Crystal record: HfNbMo2N4 (P3m1)

The starting structure is that of NbN (P6_3/mmc), with 1/2 of the Nb replaced by Mo and 1/4 of the Nb replaced by Hf in one ordered arrangement.

How was it computed?
r2SCAN: meta-GGA DFT (our DFT code), gave the structure
HSE06: hybrid DFT (our DFT code), at the r2SCAN geometry
PBEsol: plane-wave DFT (our DFT code), relaxed for itself

Computing times, on virtual CPUs of a shared AMD EPYC server
Method | k-points | One run
r2SCAN (our DFT code) | 15×15×4 | 80 s on 1 CPU
PBEsol (our DFT code) | 15×15×4 | 56 s on 1 CPU
r2SCAN+rVV10 (our DFT code) | 15×15×4 | 59 s on 1 CPU
HSE06 (our DFT code) | 12×12×3 | 64 s on 4 CPUs
RPA@r2SCAN (VASP) | n/a | not given
One run is the wall time to compute the 8-atom cell from scratch, at fixed geometry with those k-points, plus any analysis of its bands, orbitals and charges, which differs between methods. The RPA's time for a cell covers about twenty starts of its program, on the primitive cell and several k-meshes, which count as one run.

HSE06 tends to make a metal's bands too wide and its moments too large, so a GGA is often nearer to measurement. The density of states is a broadened average over interpolated bands, and can be 20% or more from the value at the Fermi level itself. A review of the runs doubts the density of states, as the average over energy may be far from the value at the Fermi level itself, and can even change the other way.

Where are the atoms?
data_HfNbMo2N4
_symmetry_space_group_name_H-M 'P3m1'
_symmetry_Int_Tables_number 156
_cell_length_a 2.969
_cell_length_b 2.969
_cell_length_c 11.069
_cell_angle_alpha 90
_cell_angle_beta 90
_cell_angle_gamma 120
loop_
_atom_site_label
_atom_site_fract_x
_atom_site_fract_y
_atom_site_fract_z
N1 0.3333 0.6667 0.2519
N2 0.3333 0.6667 0.0129
N3 0.3333 0.6667 0.7442
N4 0.3333 0.6667 0.493
Nb1 0.6667 0.3333 0.6226
Mo1 0 0 0.374
Mo2 0.6667 0.3333 0.1257
Hf1 0 0 0.8756

What does the calculation predict?
Formation energy (eV/atom): r2SCAN gives −0.863, PBEsol gives −0.914
Volume per atom (Å³): r2SCAN gives 10.56, PBEsol gives 10.36
Bulk modulus (GPa): PBEsol gives 331
Density of states at E_F (states/eV per atom): r2SCAN gives 0.51, HSE06 gives 0.43, PBEsol gives 0.50

It has no band gap in r2SCAN. It has none in HSE06 either. LDA in the program VASP disagrees on the formation energy, giving −1.161 eV/atom. Local-orbital PBEsol in the program SIESTA disagrees on the formation energy, giving −1.157 eV/atom.

What is known of its stability?
At 0 K, r2SCAN finds no imaginary vibration in a supercell of 400 atoms, though the machine-learned potential SevenNet-l3i5 finds it unstable, with imaginary vibration at the zone centre (down to 133i cm⁻¹). The RPA's numerical error is about 5 meV per atom in a crystal with a clear gap and 15 in one without, or at times three times that, so it doesn't resolve smaller differences. In RPA@r2SCAN (VASP), at the r2SCAN geometry, this crystal's formation energy from the elements is −0.766 eV/atom.